Crystal record: SbNS (P21/c)

The starting structure is a calculated one from the Alexandria database (agm005609307).

Structure relaxed by rev-vdW-DF2 in the program VASP. Also run on that structure: the hybrid HSE06+D3(BJ) (VASP), TASK (VASP) and r2SCAN+D3(BJ) (GPAW).

Computing times, on virtual CPUs of a shared Intel Xeon server
Method | k-points | One run
rev-vdW-DF2 (VASP) | 3×6×4 | not given
TASK (VASP) | 3×6×4 | not given
r2SCAN+D3(BJ) (GPAW) | 3×6×4 | 59 min on 8 CPUs
CAM-B3LYP (VASP) | 2×3×2 | not given
HSE06+D3(BJ) (VASP) | 2×3×2 | not given
One run is the wall time to compute the 12-atom cell from scratch, at fixed geometry with those k-points, plus any analysis of its bands, orbitals and charges, which differs between methods. Semilocal runs correct the energies, forces and stresses of HSE06+D3(BJ) (VASP) for a coarse k-mesh, and a single run's time leaves them out.

Spin-orbit coupling is left out of the properties listed below, though the crystal holds Sb. The formation energy's elemental references include the S8 molecule. TASK is a meta-GGA for band gaps, whose exchange depends strongly on the kinetic energy density, with LDA correlation. The HSE06+D3(BJ) k-mesh is coarse, which can put its gap about 0.05 eV off.

Monoclinic, P21/c (No. 14), with a = 8.606 Å, b = 4.766 Å, c = 8.763 Å, β = 99.1°
N 4e (0.506, 0.385, 0.011)
S 4e (0.159, 0.318, 0.224)
Sb 4e (0.901, 0.180, 0.083)

Band gap (eV): rev-vdW-DF2 gives 1.08, HSE06+D3(BJ) gives 1.77, TASK gives 1.90, r2SCAN+D3(BJ) gives 1.35
Formation energy (eV/atom): rev-vdW-DF2 gives −0.124
Volume per atom (Å³): rev-vdW-DF2 gives 29.58
Harmonic-mean hole mass (m_e): rev-vdW-DF2 gives 0.39, HSE06+D3(BJ) gives 0.40

In rev-vdW-DF2 the gap is indirect; the valence edge is mainly Sb p and S p. CAM-B3LYP typically makes a semiconductor's gap 2.5 eV too wide. The hybrid CAM-B3LYP in the program VASP disagrees on the band gap, giving 4.31 eV. The machine-learned potential PET-MAD-S 1.6+D3(BJ) has no result, as it relaxes the crystal to another structure.